Relaxed structures: ZrTiSe4

Biaxial strain was applied to ZrTiSe4 in the (100) plane. Positive strain is tensile. The atoms and the rest of the lattice relaxed, so that the only stress is the imposed one.

ZrTiSe4 (P2/m), -1% biaxial strain in the (100) plane, relaxed in PBE+D3(BJ) (VASP):
{"group": "P2/m", "cell": {"a": 5.955, "b": 3.577, "c": 6.202, "beta": 90.08}, "sites": [["Se", "2m", 0.2723, 0, 0.3215], ["Se", "2n", 0.2627, 0.5, 0.8455], ["Ti", "1a", 0, 0, 0], ["Zr", "1f", 0, 0.5, 0.5]]}

ZrTiSe4 (P2/m), -0.5% biaxial strain in the (100) plane, relaxed in PBE+D3(BJ) (VASP):
{"group": "P2/m", "cell": {"a": 5.94, "b": 3.595, "c": 6.234, "beta": 90.09}, "sites": [["Se", "2m", 0.2715, 0, 0.3214], ["Se", "2n", 0.2621, 0.5, 0.8456], ["Ti", "1a", 0, 0, 0], ["Zr", "1f", 0, 0.5, 0.5]]}

ZrTiSe4 (P2/m), +0.5% biaxial strain in the (100) plane, relaxed in PBE+D3(BJ) (VASP):
{"group": "P2/m", "cell": {"a": 5.909, "b": 3.631, "c": 6.296, "beta": 90.09}, "sites": [["Se", "2m", 0.2701, 0, 0.3214], ["Se", "2n", 0.2609, 0.5, 0.8456], ["Ti", "1a", 0, 0, 0], ["Zr", "1f", 0, 0.5, 0.5]]}

ZrTiSe4 (P2/m), +1% biaxial strain in the (100) plane, relaxed in PBE+D3(BJ) (VASP):
{"group": "P2/m", "cell": {"a": 5.894, "b": 3.649, "c": 6.328, "beta": 90.1}, "sites": [["Se", "2m", 0.2694, 0, 0.3214], ["Se", "2n", 0.2602, 0.5, 0.8457], ["Ti", "1a", 0, 0, 0], ["Zr", "1f", 0, 0.5, 0.5]]}

ZrTiSe4 (P2/m), +1% biaxial strain in the (100) plane, other dimensions held, relaxed in PBE+D3(BJ) (VASP):
{"group": "P2/m", "cell": {"a": 5.924, "b": 3.649, "c": 6.328, "beta": 90.09}, "sites": [["Se", "2m", 0.2683, 0, 0.3214], ["Se", "2n", 0.2592, 0.5, 0.8456], ["Ti", "1a", 0, 0, 0], ["Zr", "1f", 0, 0.5, 0.5]]}
